Relaxed structures: Ca2PtO4

Films of Ca2PtO4 with (100) faces were cut to different thicknesses. Each has the bulk's composition, and bare surfaces. Indices refer to the conventional cell of the ordered crystal (Pbam). The in-plane lattice was held at the bulk's, and all atoms relaxed.

Ca2PtO4 (Pbam), relaxed in r2SCAN+rVV10:
{"group": "Pbam", "cell": {"a": 5.716, "b": 9.44, "c": 3.218}, "sites": [["Ca", "4g", 0.0775, 0.316, 0], ["O", "4g", 0.2131, 0.0485, 0], ["O", "4h", 0.1378, 0.802, 0.5], ["Pt", "2b", 0, 0, 0.5]]}

The (100) surface of Ca2PtO4 (Pbam), 5.7 Å film, relaxed in HSE06:
14
Lattice="9.5377 0 0 0 3.204 0 0 0 18.2754" pbc="T T F"
O 0.55 0 6.713
O 7.708 1.602 7
Ca 2.674 0 7.371
Pt 9.514 1.602 7.827
Ca 6.752 0 7.997
O 1.907 1.602 8.523
O 9.046 0 9.096
O 4.277 0 9.179
O 6.676 1.602 9.752
Ca 1.983 0 10.278
Pt 4.745 1.602 10.448
Ca 7.442 0 10.904
O 2.939 1.602 11.276
O 5.319 0 11.563

The (100) surface of Ca2PtO4 (Pbam), 5.7 Å film, relaxed in PBEsol:
14
Lattice="9.425 0 0 0 3.2182 0 0 0 18.2754" pbc="T T F"
O 0.533 0 6.693
O 7.584 1.609 7.008
Ca 2.661 0 7.338
Pt 9.404 1.609 7.82
Ca 6.659 0 8.029
O 1.924 1.609 8.499
O 8.935 0 9.085
O 4.223 0 9.19
O 6.636 1.609 9.777
Ca 1.947 0 10.246
Pt 4.691 1.609 10.455
Ca 7.373 0 10.938
O 2.872 1.609 11.268
O 5.246 0 11.582

The (100) surface of Ca2PtO4 (Pbam), 5.7 Å film, relaxed in r2SCAN:
14
Lattice="9.488 0 0 0 3.2259 0 0 0 18.2754" pbc="T T F"
O 0.536 0 6.688
O 7.633 1.613 7.013
Ca 2.683 0 7.324
Pt 9.462 1.613 7.818
Ca 6.699 0 8.04
O 1.933 1.613 8.484
O 9.006 0 9.107
O 4.262 0 9.168
O 6.677 1.613 9.791
Ca 1.955 0 10.235
Pt 4.718 1.613 10.457
Ca 7.427 0 10.951
O 2.889 1.613 11.263
O 5.28 0 11.588

The (100) surface of Ca2PtO4 (Pbam), 5.7 Å film, relaxed in r2SCAN+rVV10:
14
Lattice="9.4394 0 0 0 3.218 0 0 0 18.2754" pbc="T T F"
O 0.529 0 6.689
O 7.584 1.609 7.023
Ca 2.682 0 7.311
Pt 9.413 1.609 7.822
Ca 6.652 0 8.058
O 1.934 1.609 8.474
O 8.963 0 9.114
O 4.243 0 9.161
O 6.654 1.609 9.801
Ca 1.932 0 10.217
Pt 4.694 1.609 10.453
Ca 7.402 0 10.964
O 2.864 1.609 11.252
O 5.249 0 11.586

The (100) surface of Ca2PtO4 (Pbam), 8.6 Å film, relaxed in HSE06:
21
Lattice="9.5377 0 0 0 3.204 0 0 0 21.1303" pbc="T T F"
O 0.652 0 6.606
O 7.729 1.602 6.991
Ca 2.753 0 7.343
Pt 0.032 1.602 7.7
Ca 6.807 0 8.106
O 1.971 1.602 8.475
O 9.094 0 8.933
O 4.364 0 9.302
O 6.652 1.602 9.84
Ca 1.739 0 10.183
Pt 4.769 1.602 10.565
Ca 7.799 0 10.947
O 2.886 1.602 11.291
O 5.174 0 11.828
O 0.444 0 12.197
O 7.566 1.602 12.655
Ca 2.73 0 13.024
Pt 9.506 1.602 13.43
Ca 6.785 0 13.788
O 1.809 1.602 14.14
O 8.886 0 14.524

The (100) surface of Ca2PtO4 (Pbam), 8.6 Å film, relaxed in PBEsol:
21
Lattice="9.425 0 0 0 3.2182 0 0 0 21.1303" pbc="T T F"
O 0.656 0 6.612
O 7.634 1.609 6.997
Ca 2.758 0 7.344
Pt 0.052 1.609 7.713
Ca 6.72 0 8.103
O 1.992 1.609 8.484
O 8.99 0 8.943
O 4.29 0 9.308
O 6.599 1.609 9.821
Ca 1.73 0 10.177
Pt 4.713 1.609 10.565
Ca 7.695 0 10.953
O 2.826 1.609 11.309
O 5.135 0 11.822
O 0.435 0 12.187
O 7.433 1.609 12.646
Ca 2.706 0 13.027
Pt 9.373 1.609 13.417
Ca 6.667 0 13.787
O 1.791 1.609 14.134
O 8.769 0 14.519

The (100) surface of Ca2PtO4 (Pbam), 8.6 Å film, relaxed in r2SCAN:
21
Lattice="9.488 0 0 0 3.2259 0 0 0 21.1303" pbc="T T F"
O 0.653 0 6.591
O 7.672 1.613 6.984
Ca 2.768 0 7.325
Pt 0.037 1.613 7.695
Ca 6.762 0 8.11
O 1.993 1.613 8.466
O 9.045 0 8.941
O 4.333 0 9.291
O 6.64 1.613 9.834
Ca 1.73 0 10.166
Pt 4.744 1.613 10.565
Ca 7.758 0 10.964
O 2.848 1.613 11.296
O 5.155 0 11.839
O 0.443 0 12.189
O 7.495 1.613 12.665
Ca 2.726 0 13.02
Pt 9.451 1.613 13.435
Ca 6.72 0 13.805
O 1.815 1.613 14.147
O 8.835 0 14.539

The (100) surface of Ca2PtO4 (Pbam), 8.6 Å film, relaxed in r2SCAN+rVV10:
21
Lattice="9.4394 0 0 0 3.218 0 0 0 21.1303" pbc="T T F"
O 0.651 0 6.599
O 7.628 1.609 6.991
Ca 2.77 0 7.323
Pt 0.039 1.609 7.704
Ca 6.718 0 8.121
O 1.994 1.609 8.467
O 8.998 0 8.95
O 4.312 0 9.291
O 6.614 1.609 9.838
Ca 1.717 0 10.159
Pt 4.72 1.609 10.565
Ca 7.723 0 10.971
O 2.826 1.609 11.292
O 5.127 0 11.839
O 0.441 0 12.181
O 7.446 1.609 12.663
Ca 2.721 0 13.009
Pt 9.401 1.609 13.426
Ca 6.67 0 13.807
O 1.811 1.609 14.139
O 8.788 0 14.531

The (100) surface of Ca2PtO4 (Pbam), 11.4 Å film, relaxed in HSE06:
28
Lattice="9.5377 0 0 0 3.204 0 0 0 23.9851" pbc="T T F"
O 0.631 0 6.642
O 7.723 1.602 6.985
Ca 2.735 0 7.384
Pt 0.01 1.602 7.732
Ca 6.807 0 8.101
O 1.938 1.602 8.525
O 9.063 0 8.971
O 4.348 0 9.214
O 6.621 1.602 9.816
Ca 1.643 0 10.21
Pt 4.737 1.602 10.47
Ca 7.731 0 11.029
O 2.856 1.602 11.278
O 5.151 0 11.698
O 0.382 0 12.287
O 7.625 1.602 12.707
Ca 2.963 0 12.956
Pt 9.506 1.602 13.515
Ca 6.412 0 13.775
O 1.852 1.602 14.169
O 9.117 0 14.771
O 4.294 0 15.014
O 6.707 1.602 15.46
Ca 2.038 0 15.884
Pt 4.779 1.602 16.253
Ca 7.504 0 16.601
O 2.955 1.602 17
O 5.4 0 17.343

The (100) surface of Ca2PtO4 (Pbam), 11.4 Å film, relaxed in PBEsol:
28
Lattice="9.425 0 0 0 3.2182 0 0 0 23.9851" pbc="T T F"
O 0.621 0 6.638
O 7.613 1.609 6.993
Ca 2.723 0 7.374
Pt 0.017 1.609 7.739
Ca 6.706 0 8.108
O 1.951 1.609 8.524
O 8.953 0 8.975
O 4.262 0 9.24
O 6.563 1.609 9.806
Ca 1.643 0 10.198
Pt 4.677 1.609 10.488
Ca 7.636 0 11.028
O 2.79 1.609 11.3
O 5.106 0 11.715
O 0.394 0 12.27
O 7.503 1.609 12.685
Ca 2.924 0 12.957
Pt 9.39 1.609 13.497
Ca 6.355 0 13.787
O 1.851 1.609 14.18
O 8.974 0 14.745
O 4.24 0 15.011
O 6.664 1.609 15.462
Ca 1.994 0 15.877
Pt 4.73 1.609 16.246
Ca 7.435 0 16.611
O 2.9 1.609 16.992
O 5.334 0 17.347

The (100) surface of Ca2PtO4 (Pbam), 11.4 Å film, relaxed in r2SCAN:
28
Lattice="9.488 0 0 0 3.2259 0 0 0 23.9851" pbc="T T F"
O 0.623 0 6.616
O 7.659 1.613 6.972
Ca 2.737 0 7.352
Pt 0.007 1.613 7.718
Ca 6.753 0 8.099
O 1.955 1.613 8.505
O 9.011 0 8.97
O 4.309 0 9.211
O 6.606 1.613 9.805
Ca 1.648 0 10.187
Pt 4.714 1.613 10.475
Ca 7.693 0 11.03
O 2.819 1.613 11.287
O 5.139 0 11.712
O 0.395 0 12.273
O 7.563 1.613 12.698
Ca 2.949 0 12.955
Pt 9.457 1.613 13.511
Ca 6.392 0 13.798
O 1.862 1.613 14.181
O 9.053 0 14.774
O 4.267 0 15.015
O 6.699 1.613 15.48
Ca 2.009 0 15.886
Pt 4.751 1.613 16.267
Ca 7.481 0 16.633
O 2.915 1.613 17.013
O 5.367 0 17.369

The (100) surface of Ca2PtO4 (Pbam), 11.4 Å film, relaxed in r2SCAN+rVV10:
28
Lattice="9.4394 0 0 0 3.218 0 0 0 23.9851" pbc="T T F"
O 0.619 0 6.626
O 7.614 1.609 6.98
Ca 2.735 0 7.356
Pt 0.007 1.609 7.73
Ca 6.708 0 8.11
O 1.953 1.609 8.512
O 8.961 0 8.98
O 4.284 0 9.218
O 6.578 1.609 9.809
Ca 1.637 0 10.187
Pt 4.689 1.609 10.481
Ca 7.658 0 11.034
O 2.798 1.609 11.291
O 5.116 0 11.717
O 0.396 0 12.268
O 7.518 1.609 12.695
Ca 2.938 0 12.951
Pt 9.409 1.609 13.504
Ca 6.357 0 13.798
O 1.858 1.609 14.176
O 9.004 0 14.767
O 4.241 0 15.005
O 6.672 1.609 15.474
Ca 1.988 0 15.875
Pt 4.727 1.609 16.255
Ca 7.455 0 16.629
O 2.894 1.609 17.006
O 5.339 0 17.359

The (100) surface of Ca2PtO4 (Pbam), 14.3 Å film, relaxed in HSE06:
35
Lattice="9.5377 0 0 0 3.204 0 0 0 26.84" pbc="T T F"
O 0.675 0 6.63
O 7.763 1.602 6.967
Ca 2.774 0 7.378
Pt 0.048 1.602 7.718
Ca 6.849 0 8.084
O 1.975 1.602 8.518
O 9.096 0 8.953
O 4.369 0 9.229
O 6.643 1.602 9.797
Ca 1.685 0 10.199
Pt 4.771 1.602 10.48
Ca 7.729 0 11.023
O 2.894 1.602 11.295
O 5.193 0 11.714
O 0.422 0 12.21
O 7.655 1.602 12.69
Ca 3.039 0 12.952
Pt 0 1.602 13.42
Ca 6.499 0 13.888
O 1.883 1.602 14.15
O 9.115 0 14.63
O 4.345 0 15.126
O 6.644 1.602 15.545
Ca 1.808 0 15.817
Pt 4.767 1.602 16.36
Ca 7.853 0 16.641
O 2.895 1.602 17.043
O 5.168 0 17.611
O 0.442 0 17.887
O 7.563 1.602 18.322
Ca 2.688 0 18.756
Pt 9.489 1.602 19.122
Ca 6.764 0 19.462
O 1.775 1.602 19.873
O 8.862 0 20.21

The (100) surface of Ca2PtO4 (Pbam), 14.3 Å film, relaxed in PBEsol:
35
Lattice="9.425 0 0 0 3.2182 0 0 0 26.84" pbc="T T F"
O 0.656 0 6.632
O 7.647 1.609 6.985
Ca 2.753 0 7.365
Pt 0.051 1.609 7.733
Ca 6.743 0 8.101
O 1.987 1.609 8.518
O 8.985 0 8.966
O 4.284 0 9.256
O 6.585 1.609 9.795
Ca 1.685 0 10.188
Pt 4.709 1.609 10.5
Ca 7.642 0 11.028
O 2.826 1.609 11.318
O 5.145 0 11.732
O 0.441 0 12.213
O 7.54 1.609 12.671
Ca 2.995 0 12.956
Pt 0 1.609 13.42
Ca 6.43 0 13.884
O 1.885 1.609 14.169
O 8.984 0 14.627
O 4.28 0 15.108
O 6.599 1.609 15.522
Ca 1.783 0 15.812
Pt 4.716 1.609 16.34
Ca 7.74 0 16.652
O 2.84 1.609 17.045
O 5.141 0 17.584
O 0.44 0 17.874
O 7.438 1.609 18.322
Ca 2.682 0 18.74
Pt 9.374 1.609 19.107
Ca 6.672 0 19.475
O 1.778 1.609 19.855
O 8.769 0 20.208

The (100) surface of Ca2PtO4 (Pbam), 14.3 Å film, relaxed in r2SCAN:
35
Lattice="9.488 0 0 0 3.2259 0 0 0 26.84" pbc="T T F"
O 0.664 0 6.603
O 7.699 1.613 6.955
Ca 2.773 0 7.339
Pt 0.045 1.613 7.705
Ca 6.793 0 8.082
O 1.993 1.613 8.494
O 9.046 0 8.953
O 4.333 0 9.222
O 6.629 1.613 9.784
Ca 1.694 0 10.172
Pt 4.748 1.613 10.482
Ca 7.701 0 11.019
O 2.858 1.613 11.302
O 5.179 0 11.725
O 0.441 0 12.204
O 7.597 1.613 12.673
Ca 3.017 0 12.953
Pt 0 1.613 13.42
Ca 6.471 0 13.887
O 1.891 1.613 14.167
O 9.047 0 14.636
O 4.309 0 15.115
O 6.63 1.613 15.538
Ca 1.787 0 15.821
Pt 4.74 1.613 16.358
Ca 7.794 0 16.668
O 2.859 1.613 17.056
O 5.155 0 17.618
O 0.442 0 17.887
O 7.495 1.613 18.346
Ca 2.695 0 18.758
Pt 9.443 1.613 19.135
Ca 6.715 0 19.501
O 1.789 1.613 19.885
O 8.824 0 20.237

The (100) surface of Ca2PtO4 (Pbam), 14.3 Å film, relaxed in r2SCAN+rVV10:
35
Lattice="9.4394 0 0 0 3.218 0 0 0 26.84" pbc="T T F"
O 0.666 0 6.618
O 7.657 1.609 6.966
Ca 2.778 0 7.352
Pt 0.049 1.609 7.721
Ca 6.751 0 8.095
O 1.994 1.609 8.507
O 8.999 0 8.967
O 4.311 0 9.233
O 6.604 1.609 9.792
Ca 1.685 0 10.179
Pt 4.726 1.609 10.492
Ca 7.669 0 11.026
O 2.839 1.609 11.31
O 5.158 0 11.734
O 0.444 0 12.205
O 7.552 1.609 12.672
Ca 3.005 0 12.955
Pt 0 1.609 13.42
Ca 6.434 0 13.885
O 1.888 1.609 14.168
O 8.995 0 14.635
O 4.282 0 15.106
O 6.6 1.609 15.53
Ca 1.77 0 15.814
Pt 4.714 1.609 16.348
Ca 7.754 0 16.661
O 2.836 1.609 17.048
O 5.129 0 17.607
O 0.441 0 17.873
O 7.445 1.609 18.333
Ca 2.688 0 18.745
Pt 9.39 1.609 19.119
Ca 6.661 0 19.488
O 1.782 1.609 19.874
O 8.773 0 20.222
